Cubic ZnCu2Ge from first principles

ZnCu2Ge was derived from LiCu2Ge (Fm-3m) by replacing Li by Zn.

We optimised the atoms and lattice with plane-wave r2SCAN in VASP, keeping the symmetry. For comparison we relaxed it with PBEsol (VASP), the machine-learned potential PET-OMat-S and MS2 (GPAW).

Computing times, on virtual CPUs of a shared Intel Xeon server
Method | k-points | One run
r2SCAN (VASP) | 11×11×11 | not given
r2SCAN (GPAW) | 11×11×11 | 87 s on 2 CPUs
PBEsol (VASP) | 11×11×11 | not given
MS2 (GPAW) | 11×11×11 | 82 s on 2 CPUs
PET-OMat-S | n/a | under 1 s on 1 CPU
One run is the wall time to compute the 4-atom cell from scratch, at fixed geometry with those k-points, plus any analysis of its bands, orbitals and charges, which differs between methods.

A machine-learned potential finds that this structure, once disturbed, distorts and gains at least 59 meV per atom. The Fermi velocity is from interpolated bands, which at times puts it 10 to 20% too low. The density of states is a broadened average over interpolated bands, and can be 20% or more from the value at the Fermi level itself.

Property | r2SCAN | PBEsol | PET-OMat-S | MS2
Formation energy (eV/atom) | 0.127 | 0.074 | 0.095 | 0.061
Volume per atom (Å³) | 13.38 | 13.27 | 13.90 | 13.14
Density of states at E_F (states/eV per atom) | 0.30 | 0.32 | n/a | 0.32
Highest phonon at Γ (cm⁻¹) | n/a | 164 | 151 | n/a
Mean Fermi velocity (10⁵ m/s) | 8.9 | 8.6 | n/a | 8.5

It has no band gap in r2SCAN.

At 0 K, PBEsol finds it unstable against strain. In r2SCAN it is unstable against its elements.

The crystal is cubic (Fm-3m). Its primitive cell in JSON:
{"lattice_angstrom": [[0.0, 2.991, 2.991], [2.991, 0.0, 2.991], [2.991, 2.991, 0.0]], "species": ["Zn", "Cu", "Cu", "Ge"], "fractional": [[0.5, 0.5, 0.5], [0.25, 0.25, 0.25], [0.75, 0.75, 0.75], [0.0, 0.0, 0.0]]}